Relaxed structures: Si2CN4

Biaxial strain was applied to Si2CN4 in the (001) plane. Positive strain is tensile. Indices refer to the conventional cell of the ordered crystal (Aea2). The atoms and the rest of the lattice relaxed, so that the only stress is the imposed one.

Si2CN4 (Aea2), -2.4% biaxial strain in the (001) plane, relaxed in PBEsol (Quantum ESPRESSO):
{"group": "Aea2", "cell": {"a": 5.371, "b": 13.644, "c": 4.882}, "sites": [["C", "4a", 0, 0, 0.9937], ["N", "8b", 0.0028, 0.4118, 0.5018], ["N", "8b", 0.1208, 0.2215, 0.5798], ["Si", "8b", 0.0945, 0.2022, 0.9276]]}

Si2CN4 (Aea2), -1.2% biaxial strain in the (001) plane, relaxed in PBEsol (Quantum ESPRESSO):
{"group": "Aea2", "cell": {"a": 5.437, "b": 13.812, "c": 4.885}, "sites": [["C", "4a", 0, 0, 0.9873], ["N", "8b", 0.0219, 0.0868, 0.9942], ["N", "8b", 0.1237, 0.2263, 0.5863], ["Si", "8b", 0.0974, 0.2028, 0.9318]]}

Si2CN4 (Aea2), +1.2% biaxial strain in the (001) plane, relaxed in PBEsol (Quantum ESPRESSO):
{"group": "Aea2", "cell": {"a": 5.569, "b": 14.147, "c": 4.834}, "sites": [["C", "4a", 0, 0, 0.982], ["N", "8b", 0.0368, 0.0846, 0.9864], ["N", "8b", 0.1279, 0.2298, 0.5907], ["Si", "8b", 0.0968, 0.2019, 0.9379]]}

Si2CN4 (Aea2), +2.4% biaxial strain in the (001) plane, relaxed in PBEsol (Quantum ESPRESSO):
{"group": "Aea2", "cell": {"a": 5.635, "b": 14.315, "c": 4.799}, "sites": [["C", "4a", 0, 0, 0.9817], ["N", "8b", 0.0373, 0.084, 0.9852], ["N", "8b", 0.1289, 0.2301, 0.5903], ["Si", "8b", 0.0958, 0.2012, 0.9396]]}

Si2CN4 (Aea2), +2.4% biaxial strain in the (001) plane, other dimensions held, relaxed in PBEsol (Quantum ESPRESSO):
{"group": "Aea2", "cell": {"a": 5.635, "b": 14.315, "c": 4.867}, "sites": [["C", "4a", 0, 0, 0.9786], ["N", "8b", 0.0389, 0.0839, 0.9818], ["N", "8b", 0.1296, 0.2309, 0.5943], ["Si", "8b", 0.0963, 0.2016, 0.9406]]}
